Relaxed structures: Hf2PdNi3Al2

In Hf2PdNi3Al2, every Pd atom was replaced by Cu, Zn or Ag. Each began in the structure of Hf2PdNi3Al2, and the atoms and the lattice relaxed within its symmetry.

Hf2PdNi3Al2 (P-4m2), relaxed in optB86b-vdW (VASP):
{"group": "P-4m2", "cell": {"a": 4.324, "c": 6.203}, "sites": [["Al", "2g", 0, 0.5, 0.7546], ["Hf", "2g", 0, 0.5, 0.2379], ["Ni", "1a", 0, 0, 0], ["Ni", "1b", 0.5, 0.5, 0], ["Ni", "1c", 0.5, 0.5, 0.5], ["Pd", "1d", 0, 0, 0.5]]}

Hf2PdNi3Al2 (P-4m2), relaxed in r2SCAN-L (VASP):
{"group": "P-4m2", "cell": {"a": 4.327, "c": 6.211}, "sites": [["Al", "2g", 0, 0.5, 0.7556], ["Hf", "2g", 0, 0.5, 0.2381], ["Ni", "1a", 0, 0, 0], ["Ni", "1b", 0.5, 0.5, 0], ["Ni", "1c", 0.5, 0.5, 0.5], ["Pd", "1d", 0, 0, 0.5]]}

Hf2PdNi3Al2 (P-4m2), relaxed in HISS+SOC (our DFT code):
{"group": "P-4m2", "cell": {"a": 4.332, "c": 6.143}, "sites": [["Al", "2g", 0, 0.5, 0.7542], ["Hf", "2g", 0, 0.5, 0.2375], ["Ni", "1a", 0, 0, 0], ["Ni", "1b", 0.5, 0.5, 0], ["Ni", "1c", 0.5, 0.5, 0.5], ["Pd", "1d", 0, 0, 0.5]]}

Hf2CuNi3Al2 (P-4m2), relaxed in PBEsol (our DFT code):
{"group": "P-4m2", "cell": {"a": 4.276, "c": 6.058}, "sites": [["Al", "2g", 0, 0.5, 0.7508], ["Cu", "1d", 0, 0, 0.5], ["Hf", "2g", 0, 0.5, 0.245], ["Ni", "1a", 0, 0, 0], ["Ni", "1b", 0.5, 0.5, 0], ["Ni", "1c", 0.5, 0.5, 0.5]]}

Hf2CuNi3Al2 (P-4m2), relaxed in optB86b-vdW (VASP):
{"group": "P-4m2", "cell": {"a": 4.297, "c": 6.089}, "sites": [["Al", "2g", 0, 0.5, 0.7507], ["Cu", "1d", 0, 0, 0.5], ["Hf", "2g", 0, 0.5, 0.2447], ["Ni", "1a", 0, 0, 0], ["Ni", "1b", 0.5, 0.5, 0], ["Ni", "1c", 0.5, 0.5, 0.5]]}

Hf2CuNi3Al2 (P-4m2), relaxed in r2SCAN-L (VASP):
{"group": "P-4m2", "cell": {"a": 4.297, "c": 6.091}, "sites": [["Al", "2g", 0, 0.5, 0.7509], ["Cu", "1d", 0, 0, 0.5], ["Hf", "2g", 0, 0.5, 0.2449], ["Ni", "1a", 0, 0, 0], ["Ni", "1b", 0.5, 0.5, 0], ["Ni", "1c", 0.5, 0.5, 0.5]]}

Hf2CuNi3Al2 (P-4m2), relaxed in r2SCAN+rVV10 (our DFT code):
{"group": "P-4m2", "cell": {"a": 4.278, "c": 6.061}, "sites": [["Al", "2g", 0, 0.5, 0.7506], ["Cu", "1d", 0, 0, 0.5], ["Hf", "2g", 0, 0.5, 0.2451], ["Ni", "1a", 0, 0, 0], ["Ni", "1b", 0.5, 0.5, 0], ["Ni", "1c", 0.5, 0.5, 0.5]]}

Hf2CuNi3Al2 (P-4m2), relaxed in HSE06 (our DFT code):
{"group": "P-4m2", "cell": {"a": 4.308, "c": 6.085}, "sites": [["Al", "2g", 0, 0.5, 0.7503], ["Cu", "1d", 0, 0, 0.5], ["Hf", "2g", 0, 0.5, 0.2431], ["Ni", "1a", 0, 0, 0], ["Ni", "1b", 0.5, 0.5, 0], ["Ni", "1c", 0.5, 0.5, 0.5]]}

Hf2CuNi3Al2 (P-4m2), relaxed in HISS+SOC (our DFT code):
{"group": "P-4m2", "cell": {"a": 4.295, "c": 6.063}, "sites": [["Al", "2g", 0, 0.5, 0.7499], ["Cu", "1d", 0, 0, 0.5], ["Hf", "2g", 0, 0.5, 0.2427], ["Ni", "1a", 0, 0, 0], ["Ni", "1b", 0.5, 0.5, 0], ["Ni", "1c", 0.5, 0.5, 0.5]]}

Hf2ZnNi3Al2 (P-4m2), relaxed in PBEsol (our DFT code):
{"group": "P-4m2", "cell": {"a": 4.297, "c": 6.109}, "sites": [["Al", "2g", 0, 0.5, 0.756], ["Hf", "2g", 0, 0.5, 0.2405], ["Ni", "1a", 0, 0, 0], ["Ni", "1b", 0.5, 0.5, 0], ["Ni", "1c", 0.5, 0.5, 0.5], ["Zn", "1d", 0, 0, 0.5]]}

Hf2ZnNi3Al2 (P-4m2), relaxed in optB86b-vdW (VASP):
{"group": "P-4m2", "cell": {"a": 4.318, "c": 6.145}, "sites": [["Al", "2g", 0, 0.5, 0.7559], ["Hf", "2g", 0, 0.5, 0.24], ["Ni", "1a", 0, 0, 0], ["Ni", "1b", 0.5, 0.5, 0], ["Ni", "1c", 0.5, 0.5, 0.5], ["Zn", "1d", 0, 0, 0.5]]}

Hf2ZnNi3Al2 (P-4m2), relaxed in r2SCAN-L (VASP):
{"group": "P-4m2", "cell": {"a": 4.32, "c": 6.136}, "sites": [["Al", "2g", 0, 0.5, 0.7554], ["Hf", "2g", 0, 0.5, 0.2402], ["Ni", "1a", 0, 0, 0], ["Ni", "1b", 0.5, 0.5, 0], ["Ni", "1c", 0.5, 0.5, 0.5], ["Zn", "1d", 0, 0, 0.5]]}

Hf2ZnNi3Al2 (P-4m2), relaxed in r2SCAN+rVV10 (our DFT code):
{"group": "P-4m2", "cell": {"a": 4.303, "c": 6.103}, "sites": [["Al", "2g", 0, 0.5, 0.7553], ["Hf", "2g", 0, 0.5, 0.2404], ["Ni", "1a", 0, 0, 0], ["Ni", "1b", 0.5, 0.5, 0], ["Ni", "1c", 0.5, 0.5, 0.5], ["Zn", "1d", 0, 0, 0.5]]}

Hf2ZnNi3Al2 (P-4m2), relaxed in HSE06 (our DFT code):
{"group": "P-4m2", "cell": {"a": 4.33, "c": 6.139}, "sites": [["Al", "2g", 0, 0.5, 0.7553], ["Hf", "2g", 0, 0.5, 0.2377], ["Ni", "1a", 0, 0, 0], ["Ni", "1b", 0.5, 0.5, 0], ["Ni", "1c", 0.5, 0.5, 0.5], ["Zn", "1d", 0, 0, 0.5]]}

Hf2ZnNi3Al2 (P-4m2), relaxed in HISS+SOC (our DFT code):
{"group": "P-4m2", "cell": {"a": 4.315, "c": 6.117}, "sites": [["Al", "2g", 0, 0.5, 0.7546], ["Hf", "2g", 0, 0.5, 0.2373], ["Ni", "1a", 0, 0, 0], ["Ni", "1b", 0.5, 0.5, 0], ["Ni", "1c", 0.5, 0.5, 0.5], ["Zn", "1d", 0, 0, 0.5]]}

Hf2AgNi3Al2 (P-4m2), relaxed in PBEsol (our DFT code):
{"group": "P-4m2", "cell": {"a": 4.316, "c": 6.268}, "sites": [["Ag", "1d", 0, 0, 0.5], ["Al", "2g", 0, 0.5, 0.7584], ["Hf", "2g", 0, 0.5, 0.2315], ["Ni", "1a", 0, 0, 0], ["Ni", "1b", 0.5, 0.5, 0], ["Ni", "1c", 0.5, 0.5, 0.5]]}

Hf2AgNi3Al2 (P-4m2), relaxed in optB86b-vdW (VASP):
{"group": "P-4m2", "cell": {"a": 4.335, "c": 6.301}, "sites": [["Ag", "1d", 0, 0, 0.5], ["Al", "2g", 0, 0.5, 0.7584], ["Hf", "2g", 0, 0.5, 0.2313], ["Ni", "1a", 0, 0, 0], ["Ni", "1b", 0.5, 0.5, 0], ["Ni", "1c", 0.5, 0.5, 0.5]]}

Hf2AgNi3Al2 (P-4m2), relaxed in r2SCAN-L (VASP):
{"group": "P-4m2", "cell": {"a": 4.334, "c": 6.32}, "sites": [["Ag", "1d", 0, 0, 0.5], ["Al", "2g", 0, 0.5, 0.7595], ["Hf", "2g", 0, 0.5, 0.2312], ["Ni", "1a", 0, 0, 0], ["Ni", "1b", 0.5, 0.5, 0], ["Ni", "1c", 0.5, 0.5, 0.5]]}

Hf2AgNi3Al2 (P-4m2), relaxed in r2SCAN+rVV10 (our DFT code):
{"group": "P-4m2", "cell": {"a": 4.321, "c": 6.269}, "sites": [["Ag", "1d", 0, 0, 0.5], ["Al", "2g", 0, 0.5, 0.7584], ["Hf", "2g", 0, 0.5, 0.2316], ["Ni", "1a", 0, 0, 0], ["Ni", "1b", 0.5, 0.5, 0], ["Ni", "1c", 0.5, 0.5, 0.5]]}

Hf2AgNi3Al2 (P-4m2), relaxed in HSE06 (our DFT code):
{"group": "P-4m2", "cell": {"a": 4.336, "c": 6.328}, "sites": [["Ag", "1d", 0, 0, 0.5], ["Al", "2g", 0, 0.5, 0.7591], ["Hf", "2g", 0, 0.5, 0.2302], ["Ni", "1a", 0, 0, 0], ["Ni", "1b", 0.5, 0.5, 0], ["Ni", "1c", 0.5, 0.5, 0.5]]}

Hf2AgNi3Al2 (P-4m2), relaxed in HISS+SOC (our DFT code):
{"group": "P-4m2", "cell": {"a": 4.327, "c": 6.3}, "sites": [["Ag", "1d", 0, 0, 0.5], ["Al", "2g", 0, 0.5, 0.7586], ["Hf", "2g", 0, 0.5, 0.2296], ["Ni", "1a", 0, 0, 0], ["Ni", "1b", 0.5, 0.5, 0], ["Ni", "1c", 0.5, 0.5, 0.5]]}
